Relaxed structures: Ag2ZnO2

Biaxial strain was applied to Ag2ZnO2 in the (100) plane. Positive strain is tensile. Indices refer to the conventional cell of the ordered crystal (P21/c). The atoms and the rest of the lattice relaxed, so that the only stress is the imposed one.

Ag2ZnO2 (P21/c), relaxed in PBE (VASP):
{"group": "P2_1/c", "cell": {"a": 8.364, "b": 5.767, "c": 6.233, "beta": 90.53}, "sites": [["Ag", "4e", 0.0733, 0.7231, 0.5353], ["Ag", "4e", 0.2327, 0.1536, 0.748], ["O", "4e", 0.1651, 0.5101, 0.8038], ["O", "4e", 0.4184, 0.6016, 0.175], ["Zn", "4e", 0.3931, 0.6189, 0.849]]}

Ag2ZnO2 (P21/c), -2% biaxial strain in the (100) plane, relaxed in PBE (VASP):
{"group": "P2_1/c", "cell": {"a": 8.65, "b": 5.652, "c": 6.111, "beta": 92.95}, "sites": [["Ag", "4e", 0.0741, 0.2187, 0.9237], ["Ag", "4e", 0.2449, 0.6448, 0.7205], ["O", "4e", 0.1658, 0.0005, 0.661], ["O", "4e", 0.422, 0.1086, 0.3175], ["Zn", "4e", 0.3894, 0.1052, 0.6445]]}

Ag2ZnO2 (P21/c), -1% biaxial strain in the (100) plane, relaxed in PBE (VASP):
{"group": "P2_1/c", "cell": {"a": 8.474, "b": 5.71, "c": 6.171, "beta": 90.48}, "sites": [["Ag", "4e", 0.0718, 0.7237, 0.5376], ["Ag", "4e", 0.2336, 0.15, 0.7514], ["O", "4e", 0.1662, 0.5087, 0.8062], ["O", "4e", 0.4189, 0.6018, 0.176], ["Zn", "4e", 0.3924, 0.615, 0.8479]]}

Ag2ZnO2 (P21/c), +1% biaxial strain in the (100) plane, relaxed in PBE (VASP):
{"group": "P2_1/c", "cell": {"a": 8.252, "b": 5.825, "c": 6.295, "beta": 90.63}, "sites": [["Ag", "4e", 0.0742, 0.723, 0.5329], ["Ag", "4e", 0.2321, 0.1571, 0.7448], ["O", "4e", 0.1639, 0.5114, 0.8011], ["O", "4e", 0.4179, 0.6016, 0.1739], ["Zn", "4e", 0.3938, 0.6224, 0.8497]]}

Ag2ZnO2 (P21/c), +2% biaxial strain in the (100) plane, relaxed in PBE (VASP):
{"group": "P2_1/c", "cell": {"a": 8.147, "b": 5.883, "c": 6.358, "beta": 90.69}, "sites": [["Ag", "4e", 0.0747, 0.7233, 0.5312], ["Ag", "4e", 0.2321, 0.1606, 0.7419], ["O", "4e", 0.1627, 0.5127, 0.7985], ["O", "4e", 0.4174, 0.6018, 0.1729], ["Zn", "4e", 0.3944, 0.6251, 0.8502]]}

Ag2ZnO2 (P21/c), +2% biaxial strain in the (100) plane, other dimensions held, relaxed in PBE (VASP):
{"group": "P2_1/c", "cell": {"a": 8.363, "b": 5.883, "c": 6.358, "beta": 90.55}, "sites": [["Ag", "4e", 0.0761, 0.7236, 0.5353], ["Ag", "4e", 0.2317, 0.1621, 0.7416], ["O", "4e", 0.1681, 0.5161, 0.8015], ["O", "4e", 0.4173, 0.598, 0.1742], ["Zn", "4e", 0.396, 0.6263, 0.851]]}
